Relaxed structures: LaNiIn2

Shear strain was applied to LaNiIn2 between [001] and [100]. The strain is the decrease of the right angle between them, in hundredths of a radian. Indices refer to the conventional cell of the ordered crystal (Cmmm). Only the atoms relaxed in the strained cells.

LaNiIn2 (Cmmm), +0.75% shear strain between [001] and [100], relaxed in PBEsol (Quantum ESPRESSO):
{"group": "C2/m", "cell": {"a": 4.503, "b": 18.61, "c": 4.39, "beta": 90.43}, "sites": [["In", "2b", 0, 0.5, 0], ["In", "2c", 0, 0, 0.5], ["In", "4h", 0, 0.2945, 0.5], ["La", "4g", 0, 0.1393, 0], ["Ni", "4h", 0, 0.429, 0.5]]}

LaNiIn2 (Cmmm), +1.5% shear strain between [001] and [100], relaxed in PBEsol (Quantum ESPRESSO):
{"group": "C2/m", "cell": {"a": 4.503, "b": 18.61, "c": 4.39, "beta": 90.86}, "sites": [["In", "2b", 0, 0.5, 0], ["In", "2c", 0, 0, 0.5], ["In", "4h", 0, 0.2945, 0.5], ["La", "4g", 0, 0.1392, 0], ["Ni", "4h", 0, 0.429, 0.5]]}

LaNiIn2 (Cmmm), +2.25% shear strain between [001] and [100], relaxed in PBEsol (Quantum ESPRESSO):
{"group": "C2/m", "cell": {"a": 4.504, "b": 18.61, "c": 4.39, "beta": 91.29}, "sites": [["In", "2b", 0, 0.5, 0], ["In", "2c", 0, 0, 0.5], ["In", "4h", 0, 0.2945, 0.5], ["La", "4g", 0, 0.1392, 0], ["Ni", "4h", 0, 0.429, 0.5]]}
